Relaxed structures: Sn3Ge2Si11

One point defect at a time was put into Sn3Ge2Si11: Sn-on-Si antisite (site 11 of 11); Sn-on-Ge antisite (next to 1 Si and 3 Sn). The perfect cell has 48 atoms. Its lattice was held, and the atoms relaxed.

Sn3Ge2Si11 (Cm), relaxed in PBE (VASP):
{"group": "Cm", "cell": {"a": 6.997, "b": 4.039, "c": 26.63, "beta": 95.02}, "sites": [["Ge", "2a", 0.0307, 0, 0.092], ["Ge", "2a", 0.4339, 0, 0.3013], ["Si", "2a", 0.0612, 0, 0.1837], ["Si", "2a", 0.0646, 0.5, 0.6941], ["Si", "2a", 0.1562, 0, 0.4686], ["Si", "2a", 0.1579, 0.5, 0.9739], ["Si", "2a", 0.1858, 0, 0.5574], ["Si", "2a", 0.1877, 0.5, 0.0631], ["Si", "2a", 0.3137, 0.5, 0.4413], ["Si", "2a", 0.3155, 0, 0.9468], ["Si", "2a", 0.4035, 0, 0.2105], ["Si", "2a", 0.4071, 0.5, 0.7214], ["Si", "2a", 0.4367, 0.5, 0.8101], ["Sn", "2a", 0.0318, 0.5, 0.5953], ["Sn", "2a", 0.281, 0.5, 0.3426], ["Sn", "2a", 0.2827, 0, 0.848]]}

A neutral Sn-on-Si antisite (site 11 of 11) in Sn3Ge2Si11 (Cm), 48-atom cell, relaxed in PBE (VASP):
48
Lattice="-6.0592 3.4983 0 6.0592 3.4983 0 -2.0197 -1.1661 -26.5273" pbc="T T T"
Si -0.021 -0.012 -24.802
Si -1.999 3.486 -24.802
Si 2.02 3.522 -24.802
Ge -4.04 2.344 -24.041
Ge 0.01 2.326 -24.041
Ge 4.028 2.326 -24.042
Si -4.04 2.342 -21.617
Si 0.008 2.327 -21.617
Si 4.03 2.327 -21.618
Si -2.02 1.165 -20.925
Si 2.02 1.166 -20.898
Si -0.001 4.664 -20.925
Ge -2.02 1.164 -18.521
Ge 2.02 1.166 -18.499
Ge -0.002 4.665 -18.521
Sn -0.004 -0.002 -17.43
Sn -2.016 3.494 -17.43
Sn 2.017 3.504 -17.43
Si 0 0 -14.823
Si -2.018 3.496 -14.823
Si 2.018 3.501 -14.823
Si -4.04 2.333 -14.102
Si 0.001 2.332 -14.102
Si 4.039 2.332 -14.114
Si -4.04 2.333 -11.754
Si 0.001 2.331 -11.754
Si 4.039 2.332 -11.771
Sn -2.02 1.16 -10.764
Sn 2.026 1.169 -10.762
Sn -0.006 4.667 -10.764
Si -2.019 1.157 -8.152
Si 2.029 1.171 -8.151
Si -0.008 4.669 -8.152
Si 0.016 0.009 -7.436
Si -2.019 3.481 -7.436
Si 2.005 3.508 -7.436
Si 0.032 0.019 -5.089
Si -2.019 3.462 -5.089
Si 1.988 3.517 -5.089
Sn 4.04 2.332 -4.224
Sn -4.039 2.332 -4.034
Sn 0 2.332 -4.034
Si -4.039 2.333 -1.401
Si 0.001 2.332 -1.401
Sn 4.04 2.333 -1.434
Si 1.886 1.089 -0.628
Si -2.019 1.322 -0.628
Si 0.135 4.587 -0.628

A neutral Sn-on-Ge antisite (next to 1 Si and 3 Sn) in Sn3Ge2Si11 (Cm), 48-atom cell, relaxed in PBE (VASP):
48
Lattice="-6.0592 3.4983 0 6.0592 3.4983 0 -2.0197 -1.1661 -26.5273" pbc="T T T"
Si -0.004 0.003 -24.893
Si -2.019 3.493 -24.893
Si 2.027 3.502 -24.892
Ge -4.05 2.339 -24.14
Ge 0.012 2.339 -24.139
Ge -2.019 5.818 -24.14
Si -4.048 2.34 -21.718
Si 0.012 2.339 -21.716
Si -2.018 5.82 -21.718
Si -2.019 1.167 -21.103
Si 2.022 1.167 -20.985
Si 0.002 4.666 -20.985
Ge -4.039 4.664 -18.561
Ge 0 4.665 -18.561
Sn -2.02 1.166 -18.546
Sn -5.957 3.441 -17.355
Sn 1.917 3.439 -17.355
Sn -2.018 3.616 -17.355
Si -6.045 3.488 -14.754
Si -2.021 3.516 -14.754
Si 2.005 3.49 -14.753
Si -4.037 2.33 -14.044
Si -0.007 2.328 -14.047
Si 4.038 2.336 -14.044
Si -4.033 2.328 -11.699
Si -0.007 2.328 -11.701
Si 4.039 2.34 -11.699
Sn -2.02 1.166 -10.689
Sn 2.019 1.166 -10.709
Sn 0 4.664 -10.709
Si -2.02 1.166 -8.083
Si 2.018 1.165 -8.094
Si -0.002 4.664 -8.094
Si -6.06 3.496 -7.379
Si -2.022 3.499 -7.379
Si 2.018 3.497 -7.381
Si -6.058 3.496 -5.034
Si -2.021 3.5 -5.034
Si 2.02 3.498 -5.035
Sn -4.039 2.332 -4.039
Sn -0.001 2.332 -4.047
Sn 4.04 2.333 -4.039
Si -4.039 2.332 -1.427
Si 0 2.332 -1.438
Si 4.039 2.333 -1.427
Si -2.017 1.168 -0.722
Si 2.017 1.168 -0.723
Si 0 4.661 -0.723
